IrCuAl5 (Cm)

This crystal was built from NiCuAl5 (Cm; itself made from Al by substitution) by replacing Ni by Ir.

VASP relaxed the cell in r2SCAN, with PBE PAW potentials (Al, Cu, Ir), a 500 eV cutoff, Gaussian smearing of 0.1 eV. A copy was also relaxed with the machine-learned potential SevenNet-l3i5.

Computing times, on virtual CPUs of a shared Intel Xeon server
Method | k-points | One run
r2SCAN (VASP) | 15×15×7 | 4.6 min on 12 CPUs
LAK (VASP) | 15×15×7 | 8.3 min on 6 CPUs
SevenNet-l3i5 | n/a | under 1 s on 1 CPU
One run is the wall time to compute the 7-atom cell from scratch, at fixed geometry with those k-points, plus any analysis of its bands, orbitals and charges, which differs between methods.

The density of states is a broadened average over interpolated bands, and can be 20% or more from the value at the Fermi level itself.

The crystal is monoclinic (Cm). Its primitive cell in extended XYZ format, in Å:
7
Lattice="0 -2.7918 0 -6.0332 1.3959 -0.4532 2.0639 0 -6.0653" pbc="T T T"
Al -3.394 -1.396 -6.435
Al -3.139 -1.396 -3.773
Al -2.801 -1.396 -1.122
Al 0.634 -1.396 -4.558
Al -0.878 0 -2.587
Ir -1.469 0 -5.163
Cu -4.831 0 -2.435

Property | r2SCAN | SevenNet-l3i5
Formation energy (eV/atom) | −0.360 | −0.425
Volume per atom (Å³) | 14.97 | 15.08
Bulk modulus (GPa) | n/a | 117
Density of states at E_F (states/eV per atom) | 0.29 | n/a

It has no band gap in r2SCAN.

At 0 K, SevenNet-l3i5 finds no imaginary vibration in a supercell of 14 atoms.